Computed properties of AuAgIn3Sn (Pmm2)

AuAgIn3Sn was built from AuAgIn4 (P4/mmm) by replacing 25% of the In by Sn in an ordered pattern.

Our DFT code relaxed the cell in r2SCAN, with our DFT code's soft PAW datasets, plane waves to 500 eV, Gaussian smearing of 0.1 eV. A copy was also relaxed with the hybrid HSE06 (our DFT code), PBEsol (our DFT code) and the machine-learned potential PET-MAD-S 1.6.

Computing times, on virtual CPUs of a shared AMD EPYC server
Method | k-points | One run
r2SCAN (our DFT code) | 9×9×6 | 2.1 min on 1 CPU
PBEsol (our DFT code) | 9×9×6 | 69 s on 1 CPU
r2SCAN+SOC (our DFT code) | 9×9×6 | 2.2 min on 2 CPUs
HSE06 (our DFT code) | 7×7×5 | 62 s on 6 CPUs
HISS (our DFT code) | 7×7×5 | 59 s on 6 CPUs
PET-MAD-S 1.6 | n/a | under 1 s on 1 CPU
One run is the wall time to compute the 6-atom cell from scratch, at fixed geometry with those k-points, plus any analysis of its bands, orbitals and charges, which differs between methods.

HSE06 tends to make a metal's bands too wide and its moments too large, so a GGA is often nearer to measurement. The density of states is a broadened average over interpolated bands, and can be 20% or more from the value at the Fermi level itself.

The crystal is orthorhombic (Pmm2). Its primitive cell in POSCAR format:
AuAgIn3Sn
1.0
4.6859 0 0
0 4.6936 0
0 0 6.6072
Ag Sn In Au
1 1 3 1
Direct
0 0 0.9985
0 0.5 0.251
0 0.5 0.749
0.5 0 0.2508
0.5 0 0.7493
0.5 0.5 0.5013

Property | Method and value
Formation energy (eV/atom) | r2SCAN gives −0.135, HSE06 gives −0.120, PBEsol gives −0.132, PET-MAD-S 1.6 gives −0.124
Volume per atom (Å³) | r2SCAN gives 24.22, HSE06 gives 24.43, PBEsol gives 23.76, PET-MAD-S 1.6 gives 24.27
Bulk modulus (GPa) | HSE06 gives 59, PBEsol gives 67, PET-MAD-S 1.6 gives 57
Density of states at E_F (states/eV per atom) | r2SCAN gives 0.35, HSE06 gives 0.28, PBEsol gives 0.36
Highest phonon at Γ (cm⁻¹) | r2SCAN gives 146, HSE06 gives 145, PBEsol gives 150, PET-MAD-S 1.6 gives 142

It has no band gap in r2SCAN. It has none in HSE06 or HISS either. GAM in the program VASP disagrees on the volume per atom, giving 27.54 Å³.

At 0 K, r2SCAN finds no imaginary vibration at the zone centre.